Relaxed structures: CdZnTe2

In CdZnTe2, one Zn atom in 9 was replaced by V, Ag or Hg. All runs used one cell of 36 atoms, in which the atoms and the lattice relaxed.

CdZnTe2 (P3m1), relaxed in r2SCAN+rVV10:
{"group": "P3m1", "cell": {"a": 4.432, "c": 7.356}, "sites": [["Cd", "1a", 0, 0, 0.4937], ["Te", "1a", 0, 0, 0.1119], ["Te", "1c", "2/3", "1/3", 0.643], ["Zn", "1c", "2/3", "1/3", 0.0014]]}

CdZnTe2 (P3m1), relaxed in HISS:
{"group": "P3m1", "cell": {"a": 4.451, "c": 7.364}, "sites": [["Cd", "1b", "1/3", "2/3", 0.5049], ["Te", "1a", 0, 0, 0.3589], ["Te", "1b", "1/3", "2/3", 0.8873], ["Zn", "1a", 0, 0, 0.999]]}

V substituting for Zn in CdZnTe2 (P3m1), 1 in 9, spin-polarized, relaxed in r2SCAN:
{"group": "R3m", "cell": {"a": 13.433, "c": 22.117}, "sites": [["Cd", "9b", 0.2207, 0.1104, 0.888], ["Cd", "9b", 0.2212, 0.4425, 0.8871], ["Cd", "9b", 0.2217, 0.1109, 0.5529], ["Te", "3a", 0, 0, 0.2677], ["Te", "3a", 0, 0, 0.6025], ["Te", "3a", 0, 0, 0.9391], ["Te", "9b", 0.2185, 0.437, 0.7592], ["Te", "9b", 0.2214, 0.1107, 0.76], ["Te", "9b", 0.222, 0.111, 0.4251], ["Te", "18c", 0.0008, 0.334, 0.2693], ["V", "3a", 0, 0, 0.0624], ["Zn", "3a", 0, 0, 0.388], ["Zn", "3a", 0, 0, 0.7223], ["Zn", "18c", 0.0028, 0.3337, 0.3891]]}

V substituting for Zn in CdZnTe2 (P3m1), 1 in 9, spin-polarized, relaxed in PBEsol:
{"group": "R3m", "cell": {"a": 13.305, "c": 21.904}, "sites": [["Cd", "9b", 0.2209, 0.1105, 0.7215], ["Cd", "9b", 0.2215, 0.1108, 0.3863], ["Cd", "9b", 0.2216, 0.4433, 0.72], ["Te", "3a", 0, 0, 0.1012], ["Te", "3a", 0, 0, 0.4359], ["Te", "3a", 0, 0, 0.7742], ["Te", "9b", 0.22, 0.44, 0.5918], ["Te", "9b", 0.2213, 0.1106, 0.5935], ["Te", "9b", 0.2219, 0.1109, 0.2586], ["Te", "18c", 0.0006, 0.3336, 0.1025], ["V", "3a", 0, 0, 0.8955], ["Zn", "3a", 0, 0, 0.2217], ["Zn", "3a", 0, 0, 0.556], ["Zn", "18c", 0.0003, 0.3358, 0.8893]]}

V substituting for Zn in CdZnTe2 (P3m1), 1 in 9, spin-polarized, relaxed in r2SCAN+rVV10:
{"group": "R3m", "cell": {"a": 13.346, "c": 22.007}, "sites": [["Cd", "9b", 0.2206, 0.1103, 0.7212], ["Cd", "9b", 0.2212, 0.4424, 0.7202], ["Cd", "9b", 0.2216, 0.1108, 0.386], ["Te", "3a", 0, 0, 0.1011], ["Te", "3a", 0, 0, 0.436], ["Te", "3a", 0, 0, 0.7731], ["Te", "9b", 0.2184, 0.4368, 0.5925], ["Te", "9b", 0.2213, 0.1107, 0.5934], ["Te", "9b", 0.2219, 0.111, 0.2584], ["Te", "18c", 0.0009, 0.334, 0.1027], ["V", "3a", 0, 0, 0.8963], ["Zn", "3a", 0, 0, 0.2213], ["Zn", "3a", 0, 0, 0.5558], ["Zn", "18c", 0.0028, 0.3335, 0.2225]]}

Ag substituting for Zn in CdZnTe2 (P3m1), 1 in 9, relaxed in r2SCAN:
{"group": "R3m", "cell": {"a": 13.393, "c": 22.209}, "sites": [["Ag", "3a", 0, 0, 0.0588], ["Cd", "9b", 0.2205, 0.1103, 0.8857], ["Cd", "9b", 0.2208, 0.4416, 0.8875], ["Cd", "9b", 0.222, 0.4439, 0.2196], ["Te", "3a", 0, 0, 0.2687], ["Te", "3a", 0, 0, 0.6023], ["Te", "3a", 0, 0, 0.9339], ["Te", "9b", 0.2181, 0.4363, 0.7614], ["Te", "9b", 0.2219, 0.4438, 0.0922], ["Te", "9b", 0.2222, 0.1111, 0.7587], ["Te", "18c", 0.0003, 0.3347, 0.2701], ["Zn", "3a", 0, 0, 0.3885], ["Zn", "3a", 0, 0, 0.7221], ["Zn", "18c", 0.001, 0.3355, 0.3899]]}

Ag substituting for Zn in CdZnTe2 (P3m1), 1 in 9, relaxed in PBEsol:
{"group": "R3m", "cell": {"a": 13.262, "c": 21.984}, "sites": [["Ag", "3a", 0, 0, 0.0588], ["Cd", "9b", 0.2202, 0.1101, 0.8856], ["Cd", "9b", 0.2208, 0.4416, 0.8874], ["Cd", "9b", 0.2219, 0.4438, 0.2195], ["Te", "3a", 0, 0, 0.2686], ["Te", "3a", 0, 0, 0.6022], ["Te", "3a", 0, 0, 0.9346], ["Te", "9b", 0.219, 0.4381, 0.7612], ["Te", "9b", 0.2219, 0.4438, 0.0922], ["Te", "9b", 0.2222, 0.1111, 0.7587], ["Te", "18c", 0.0002, 0.3348, 0.27], ["Zn", "3a", 0, 0, 0.3887], ["Zn", "3a", 0, 0, 0.7223], ["Zn", "18c", 0.0007, 0.3354, 0.3901]]}

Ag substituting for Zn in CdZnTe2 (P3m1), 1 in 9, relaxed in r2SCAN+rVV10:
{"group": "R3m", "cell": {"a": 13.303, "c": 22.103}, "sites": [["Ag", "3a", 0, 0, 0.8924], ["Cd", "9b", 0.2204, 0.1102, 0.7187], ["Cd", "9b", 0.2208, 0.4417, 0.7207], ["Cd", "9b", 0.2219, 0.4438, 0.0527], ["Te", "3a", 0, 0, 0.1022], ["Te", "3a", 0, 0, 0.4358], ["Te", "3a", 0, 0, 0.7677], ["Te", "9b", 0.2183, 0.4365, 0.5947], ["Te", "9b", 0.2219, 0.4439, 0.9255], ["Te", "9b", 0.2222, 0.4444, 0.2587], ["Te", "18c", 0.0002, 0.3348, 0.1036], ["Zn", "3a", 0, 0, 0.2219], ["Zn", "3a", 0, 0, 0.5555], ["Zn", "18c", 0.0008, 0.3354, 0.2233]]}

Ag substituting for Zn in CdZnTe2 (P3m1), 1 in 9, relaxed in HSE06:
{"group": "R3m", "cell": {"a": 13.43, "c": 22.281}, "sites": [["Ag", "3a", 0, 0, 0.8922], ["Cd", "9b", 0.2201, 0.11, 0.719], ["Cd", "9b", 0.2208, 0.4417, 0.7209], ["Cd", "9b", 0.2219, 0.4438, 0.0531], ["Te", "3a", 0, 0, 0.1019], ["Te", "3a", 0, 0, 0.4352], ["Te", "3a", 0, 0, 0.7672], ["Te", "9b", 0.2182, 0.4365, 0.5952], ["Te", "9b", 0.2219, 0.4439, 0.9259], ["Te", "9b", 0.2222, 0.1111, 0.5922], ["Te", "18c", 0.0002, 0.3348, 0.1031], ["Zn", "3a", 0, 0, 0.2219], ["Zn", "3a", 0, 0, 0.5554], ["Zn", "18c", 0.0007, 0.3355, 0.2231]]}

Hg substituting for Zn in CdZnTe2 (P3m1), 1 in 9, relaxed in r2SCAN:
{"group": "R3m", "cell": {"a": 13.443, "c": 22.237}, "sites": [["Cd", "9b", 0.221, 0.442, 0.386], ["Cd", "9b", 0.2214, 0.4428, 0.7223], ["Cd", "9b", 0.2221, 0.4443, 0.0535], ["Hg", "3a", 0, 0, 0.8904], ["Te", "3a", 0, 0, 0.1025], ["Te", "3a", 0, 0, 0.4358], ["Te", "3a", 0, 0, 0.763], ["Te", "9b", 0.2162, 0.4323, 0.5953], ["Te", "9b", 0.2222, 0.4444, 0.2588], ["Te", "9b", 0.2222, 0.4444, 0.9259], ["Te", "18c", 0.0005, 0.3327, 0.4366], ["Zn", "3a", 0, 0, 0.2222], ["Zn", "3a", 0, 0, 0.5553], ["Zn", "18c", 0.002, 0.3334, 0.2226]]}

Hg substituting for Zn in CdZnTe2 (P3m1), 1 in 9, relaxed in PBEsol:
{"group": "R3m", "cell": {"a": 13.32, "c": 22.013}, "sites": [["Cd", "9b", 0.221, 0.442, 0.5526], ["Cd", "9b", 0.2214, 0.4428, 0.889], ["Cd", "9b", 0.2221, 0.4443, 0.2201], ["Hg", "3a", 0, 0, 0.057], ["Te", "3a", 0, 0, 0.269], ["Te", "3a", 0, 0, 0.6023], ["Te", "3a", 0, 0, 0.9296], ["Te", "9b", 0.2163, 0.4327, 0.762], ["Te", "9b", 0.2222, 0.1111, 0.7588], ["Te", "9b", 0.2222, 0.1111, 0.4259], ["Te", "18c", 0.0005, 0.3327, 0.6032], ["Zn", "3a", 0, 0, 0.389], ["Zn", "3a", 0, 0, 0.7222], ["Zn", "18c", 0, 0.3352, 0.0561]]}

Hg substituting for Zn in CdZnTe2 (P3m1), 1 in 9, relaxed in r2SCAN+rVV10:
{"group": "R3m", "cell": {"a": 13.353, "c": 22.128}, "sites": [["Cd", "9b", 0.2209, 0.4418, 0.5524], ["Cd", "9b", 0.2214, 0.4429, 0.8888], ["Cd", "9b", 0.2221, 0.4442, 0.22], ["Hg", "3a", 0, 0, 0.057], ["Te", "3a", 0, 0, 0.2693], ["Te", "3a", 0, 0, 0.6026], ["Te", "3a", 0, 0, 0.9298], ["Te", "9b", 0.2162, 0.4323, 0.762], ["Te", "9b", 0.2222, 0.4444, 0.4254], ["Te", "9b", 0.2222, 0.4444, 0.0926], ["Te", "18c", 0.0005, 0.3328, 0.6035], ["Zn", "3a", 0, 0, 0.389], ["Zn", "3a", 0, 0, 0.7221], ["Zn", "18c", 0.0001, 0.3353, 0.056]]}

Hg substituting for Zn in CdZnTe2 (P3m1), 1 in 9, relaxed in HISS:
{"group": "R3m", "cell": {"a": 13.403, "c": 22.149}, "sites": [["Cd", "9b", 0.2211, 0.4422, 0.3863], ["Cd", "9b", 0.2215, 0.443, 0.7223], ["Cd", "9b", 0.2222, 0.4443, 0.0538], ["Hg", "3a", 0, 0, 0.8901], ["Te", "3a", 0, 0, 0.1022], ["Te", "3a", 0, 0, 0.4354], ["Te", "3a", 0, 0, 0.7632], ["Te", "9b", 0.2169, 0.4339, 0.5953], ["Te", "9b", 0.2222, 0.4444, 0.2592], ["Te", "9b", 0.2222, 0.4444, 0.9262], ["Te", "18c", 0.0004, 0.3328, 0.4362], ["Zn", "3a", 0, 0, 0.2223], ["Zn", "3a", 0, 0, 0.5554], ["Zn", "18c", 0.0018, 0.3334, 0.2225]]}

Hg substituting for Zn in CdZnTe2 (P3m1), 1 in 9, relaxed in HSE06:
{"group": "R3m", "cell": {"a": 13.486, "c": 22.266}, "sites": [["Cd", "9b", 0.2212, 0.4423, 0.3863], ["Cd", "9b", 0.2215, 0.4429, 0.7224], ["Cd", "9b", 0.2222, 0.4443, 0.0538], ["Hg", "3a", 0, 0, 0.8902], ["Te", "3a", 0, 0, 0.1021], ["Te", "3a", 0, 0, 0.4353], ["Te", "3a", 0, 0, 0.7632], ["Te", "9b", 0.2169, 0.4338, 0.5953], ["Te", "9b", 0.2222, 0.1111, 0.5925], ["Te", "9b", 0.2222, 0.4444, 0.9262], ["Te", "18c", 0.0004, 0.3328, 0.4361], ["Zn", "3a", 0, 0, 0.2223], ["Zn", "3a", 0, 0, 0.5554], ["Zn", "18c", 0.0018, 0.3334, 0.2226]]}
